Crystal record: RuNiZnSn (P4mm)

This crystal was derived from FeNiZnSn (P4mm; itself made from NiAl by substitution) by replacing Fe by Ru.

Structure relaxed by PBE in the program Quantum ESPRESSO. Also run on that structure: rSCAN (VASP).

Computing times, on virtual CPUs of a shared server
Method | k-points | One run
PBE (Quantum ESPRESSO) | 11×11×6 | 1.8 min on 4 CPUs
rSCAN (VASP) | 11×11×6 | not given
One run is the wall time to compute the 4-atom cell from scratch, at fixed geometry with those k-points, plus any analysis of its bands, orbitals and charges, which differs between methods.

The density of states is a broadened average over interpolated bands, and can be 20% or more from the value at the Fermi level itself. The properties listed below are for a state with no moment on Ni. The Fermi velocity is from interpolated bands, which at times puts it 10 to 20% too low.

Property | Method and value
Formation energy (eV/atom) | PBE gives −0.060
Volume per atom (Å³) | PBE gives 14.70
Density of states at E_F (states/eV per atom) | PBE gives 0.41, rSCAN gives 0.36
Mean Fermi velocity (10⁵ m/s) | PBE gives 5.0, rSCAN gives 5.4

It has no band gap in PBE, and the states at the Fermi level are mainly Ru d and Ni d. LDA in the program VASP has no result, as it relaxes the parent to another structure. The machine-learned potential SevenNet-l3i5 has no result, as it relaxes the parent to another structure.

data_RuNiZnSn
_symmetry_space_group_name_H-M 'P4mm'
_symmetry_Int_Tables_number 99
_cell_length_a 3.179
_cell_length_b 3.179
_cell_length_c 5.819
_cell_angle_alpha 90
_cell_angle_beta 90
_cell_angle_gamma 90
loop_
_atom_site_label
_atom_site_fract_x
_atom_site_fract_y
_atom_site_fract_z
Ru1 0 0 0.994
Ni1 0 0 0.5114
Zn1 0.5 0.5 0.7421
Sn1 0.5 0.5 0.2526